Relaxed structures: K2SrCdSb2

In K2SrCdSb2, every K atom was replaced by Li or Na. Each began in the structure of K2SrCdSb2, and the atoms and the lattice relaxed within its symmetry.

K2SrCdSb2 (Pmc21), relaxed in PBEsol:
{"group": "Pmc2_1", "cell": {"a": 4.916, "b": 9.801, "c": 8.144}, "sites": [["Cd", "2b", 0.5, 0.175, 0.151], ["K", "2a", 0, 0.3377, 0.8416], ["K", "2b", 0.5, 0.4187, 0.5232], ["Sb", "2a", 0, 0.3142, 0.2496], ["Sb", "2b", 0.5, 0.109, 0.7831], ["Sr", "2a", 0, 0.0451, 0.497]]}

K2SrCdSb2 (Pmc21), relaxed in r2SCAN:
{"group": "Pmc2_1", "cell": {"a": 4.97, "b": 9.902, "c": 8.262}, "sites": [["Cd", "2b", 0.5, 0.1755, 0.1513], ["K", "2a", 0, 0.3379, 0.842], ["K", "2b", 0.5, 0.4199, 0.5242], ["Sb", "2a", 0, 0.3146, 0.2491], ["Sb", "2b", 0.5, 0.1095, 0.7827], ["Sr", "2a", 0, 0.0456, 0.4962]]}
